Relaxed structures: Mg3ZnV2O8

A uniaxial stress strained Mg3ZnV2O8 along [0001]. Positive strain is tensile. Indices refer to the conventional cell of the ordered crystal (R-3m). On the cubic axes of the simpler crystal in which Zn and Mg aren't told apart, [0001] is of the type <111>. The atoms and the rest of the lattice relaxed, so that the only stress is the imposed one.

Mg3ZnV2O8 (R-3m), -2.4% uniaxial strain along [0001], spin-polarized, relaxed in r2SCAN (VASP):
{"group": "R-3m", "cell": {"a": 5.959, "c": 14.004}, "sites": [["Mg", "9d", 0, 0.5, 0.5], ["O", "6c", 0, 0, 0.2471], ["O", "18h", 0.0003, 0.5001, 0.2491], ["V", "6c", 0, 0, 0.3767], ["Zn", "3a", 0, 0, 0]]}

Mg3ZnV2O8 (R-3m), -2.4% uniaxial strain along [0001], spin-polarized, relaxed in PBEsol (VASP):
{"group": "R-3m", "cell": {"a": 5.968, "c": 13.97}, "sites": [["Mg", "9e", 0, 0.5, 0], ["O", "6c", 0, 0, 0.2527], ["O", "18h", 0.0016, 0.5008, 0.7495], ["V", "6c", 0, 0, 0.1232], ["Zn", "3b", 0, 0, 0.5]]}

Mg3ZnV2O8 (R-3m), -1.2% uniaxial strain along [0001], spin-polarized, relaxed in r2SCAN (VASP):
{"group": "R-3m", "cell": {"a": 5.939, "c": 14.176}, "sites": [["Mg", "9e", 0, 0.5, 0], ["O", "6c", 0, 0, 0.2525], ["O", "18h", 0.0001, 0.5, 0.749], ["V", "6c", 0, 0, 0.124], ["Zn", "3b", 0, 0, 0.5]]}

Mg3ZnV2O8 (R-3m), -1.2% uniaxial strain along [0001], spin-polarized, relaxed in PBEsol (VASP):
{"group": "R-3m", "cell": {"a": 5.946, "c": 14.142}, "sites": [["Mg", "9e", 0, 0.5, 0], ["O", "6c", 0, 0, 0.2523], ["O", "18h", 0.0014, 0.5007, 0.7494], ["V", "6c", 0, 0, 0.1239], ["Zn", "3b", 0, 0, 0.5]]}

Mg3ZnV2O8 (R-3m), +1.2% uniaxial strain along [0001], spin-polarized, relaxed in r2SCAN (VASP):
{"group": "R-3m", "cell": {"a": 5.899, "c": 14.52}, "sites": [["Mg", "9d", 0, 0.5, 0.5], ["O", "6c", 0, 0, 0.2484], ["O", "18h", 0.0002, 0.5001, 0.7511], ["V", "6c", 0, 0, 0.3747], ["Zn", "3a", 0, 0, 0]]}

Mg3ZnV2O8 (R-3m), +1.2% uniaxial strain along [0001], spin-polarized, relaxed in PBEsol (VASP):
{"group": "R-3m", "cell": {"a": 5.906, "c": 14.486}, "sites": [["Mg", "9d", 0, 0.5, 0.5], ["O", "6c", 0, 0, 0.2486], ["O", "18h", 0.0012, 0.5006, 0.2493], ["V", "6c", 0, 0, 0.3747], ["Zn", "3a", 0, 0, 0]]}

Mg3ZnV2O8 (R-3m), +2.4% uniaxial strain along [0001], spin-polarized, relaxed in r2SCAN (VASP):
{"group": "R-3m", "cell": {"a": 5.881, "c": 14.692}, "sites": [["Mg", "9d", 0, 0.5, 0.5], ["O", "6c", 0, 0, 0.2488], ["O", "18h", 0.0002, 0.5001, 0.7511], ["V", "6c", 0, 0, 0.374], ["Zn", "3a", 0, 0, 0]]}

Mg3ZnV2O8 (R-3m), +2.4% uniaxial strain along [0001], spin-polarized, relaxed in PBEsol (VASP):
{"group": "R-3m", "cell": {"a": 5.886, "c": 14.658}, "sites": [["Mg", "9e", 0, 0.5, 0], ["O", "6c", 0, 0, 0.251], ["O", "18h", 0.001, 0.5005, 0.7493], ["V", "6c", 0, 0, 0.126], ["Zn", "3b", 0, 0, 0.5]]}

Mg3ZnV2O8 (R-3m), +2.4% uniaxial strain along [0001], other dimensions held, spin-polarized, relaxed in r2SCAN (VASP):
{"group": "R-3m", "cell": {"a": 5.919, "c": 14.692}, "sites": [["Mg", "9d", 0, 0.5, 0.5], ["O", "6c", 0, 0, 0.2488], ["O", "18h", 0.0005, 0.5002, 0.2491], ["V", "6c", 0, 0, 0.3742], ["Zn", "3a", 0, 0, 0]]}

Mg3ZnV2O8 (R-3m), +2.4% uniaxial strain along [0001], other dimensions held, spin-polarized, relaxed in PBEsol (VASP):
{"group": "R-3m", "cell": {"a": 5.926, "c": 14.658}, "sites": [["Mg", "9d", 0, 0.5, 0.5], ["O", "6c", 0, 0, 0.249], ["O", "18h", 0.0018, 0.5009, 0.2495], ["V", "6c", 0, 0, 0.3743], ["Zn", "3a", 0, 0, 0]]}
